Computed properties of CaNi2Al (P4/mmm)

CaNi2Al was modelled from MgNi2Al (P4/mmm) by replacing Mg by Ca.

Method
We optimised the atoms and lattice with plane-wave r2SCAN in our DFT code, keeping the symmetry. We then ran RPA@r2SCAN (VASP) on the result. For comparison we relaxed it with the hybrid HSE06 (our DFT code) and PBEsol (our DFT code).

Computing times, on virtual CPUs of a shared AMD EPYC server
Method | k-points | One run
r2SCAN (our DFT code) | 12×12×6 | 68 s on 1 CPU
r2SCAN (VASP) | 12×12×6 | not given
PBEsol (our DFT code) | 12×12×6 | 32 s on 1 CPU
TM (VASP) | 12×12×6 | not given
r2SCAN+rVV10 (our DFT code) | 12×12×6 | 25 s on 1 CPU
HSE06 (our DFT code) | 10×10×5 | 71 s on 2 CPUs
RPA@r2SCAN (VASP) | n/a | not given
PBEsol+DMFT (w2dynamics) | 18×18×8 | not given
One run is the wall time to compute the 4-atom cell from scratch, at fixed geometry with those k-points, plus any analysis of its bands, orbitals and charges, which differs between methods. The RPA's time for a cell covers about twenty starts of its program, on the primitive cell and several k-meshes, which count as one run. DMFT's k-points and times are for primitive cells, which can have fewer atoms, and one run covers its bands and all the iterations of its loop.

The properties listed below are for a state with no moment on Ni. The RPA's numerical error is about 5 meV per atom in a crystal with a clear gap and 15 in one without, or at times three times that, so it doesn't resolve smaller differences. Its formation energies count from magnetic elements whose own energies can be 0.1 to 0.2 eV per atom off. HSE06 tends to make a metal's bands too wide and its moments too large, so a GGA is often nearer to measurement. The density of states is a broadened average over interpolated bands, and can be 20% or more from the value at the Fermi level itself.

Properties
Formation energy (eV/atom): r2SCAN gives −0.216, HSE06 gives −0.238, PBEsol gives −0.253, RPA@r2SCAN gives −0.190
Volume per atom (Å³): r2SCAN gives 15.20, HSE06 gives 15.36, PBEsol gives 14.99
Bulk modulus (GPa): PBEsol gives 89
Density of states at E_F (states/eV per atom): r2SCAN gives 0.55, HSE06 gives 0.42, PBEsol gives 0.57
Shear modulus (GPa): PBEsol gives 35
Highest phonon at Γ (cm⁻¹): HSE06 gives 275, PBEsol gives 290

It has no band gap in r2SCAN. It has none in HSE06 either. Dynamical mean-field theory (PBEsol+DMFT in w2dynamics; U = 8.5 eV and J = 0.93 eV on Ni d) describes the paramagnet at 600 K. Such results depend on U and J. The paramagnet is a Fermi liquid. It has a mass enhancement of 1.2 and no large unscreened d moment.

Stability
At 0 K, PBEsol finds no imaginary vibration at the zone centre, though the machine-learned potential SevenNet-l3i5 finds it unstable, with imaginary vibration in a supercell of 16 atoms (down to 56i cm⁻¹).

Structure
The crystal is tetragonal (P4/mmm). Its primitive cell in extended XYZ format, in Å:
4
Lattice="3.0254 0 0 0 3.0254 0 0 0 6.6408" pbc="T T T"
Ca 0 0 0
Al 0 0 3.32
Ni 1.513 1.513 2.045
Ni 1.513 1.513 4.596